Crystal record: PtGeSTe (C2/m)

PtGeSTe was built from SnGeSTe (Cm; itself made from GeTe by substitution) by replacing Sn by Pt.

Method
The DFT code relaxed the cell in PBEsol, with the DFT code's soft PAW datasets, plane waves to 420 eV, Gaussian smearing of 0.1 eV. A copy was also relaxed with the hybrid HSE06 and r2SCAN.

Computing times, on virtual CPUs of a shared Intel Xeon server
Method | k-points | One run
PBEsol | 11×11×3 | 2.6 min on 1 CPU
r2SCAN | 11×11×3 | 2.3 min on 1 CPU
HSE06 | 10×10×3 | 2.2 min on 8 CPUs
One run is the wall time to compute the 8-atom cell from scratch, at fixed geometry with those k-points, plus any analysis of its bands, orbitals and charges, which differs between methods.

A machine-learned potential finds that this structure, once disturbed, distorts and gains at least 15 meV per atom. The formation energy's elemental references include the S8 molecule. HSE06 tends to make a metal's bands too wide and its moments too large, so a GGA is often nearer to measurement. The density of states is a broadened average over interpolated bands, and can be 20% or more from the value at the Fermi level itself.

Structure
The crystal is monoclinic (C2/m). Its primitive cell in POSCAR format:
PtGeSTe
1.0
3.7091 -1.8594 0.0636
3.7091 1.8594 0.0636
-2.8233 0 11.8621
S Ge Pt Te
2 2 2 2
Direct
0.3323 0.3323 0.1416
0.194 0.194 0.3532
0.032 0.032 0.0309
0.4943 0.4943 0.4638
0.7631 0.7631 0.2474
0.2631 0.2631 0.7474
0.9186 0.9186 0.6251
0.6076 0.6076 0.8697

Properties
Formation energy (eV/atom): PBEsol gives −0.153, HSE06 gives −0.151, r2SCAN gives −0.119
Volume per atom (Å³): PBEsol gives 20.54, HSE06 gives 21.46, r2SCAN gives 21.59
Density of states at E_F (states/eV per atom): PBEsol gives 0.49, HSE06 gives 0.47, r2SCAN gives 0.58
Highest phonon at Γ (cm⁻¹): PBEsol gives 311, r2SCAN gives 330

It has no band gap in PBEsol. It has none in HSE06 either. The machine-learned potential SevenNet-0 has no result, as it relaxes the crystal to another structure.

Stability
At 0 K, PBEsol finds no imaginary vibration at the zone centre, though r2SCAN finds it unstable against strain.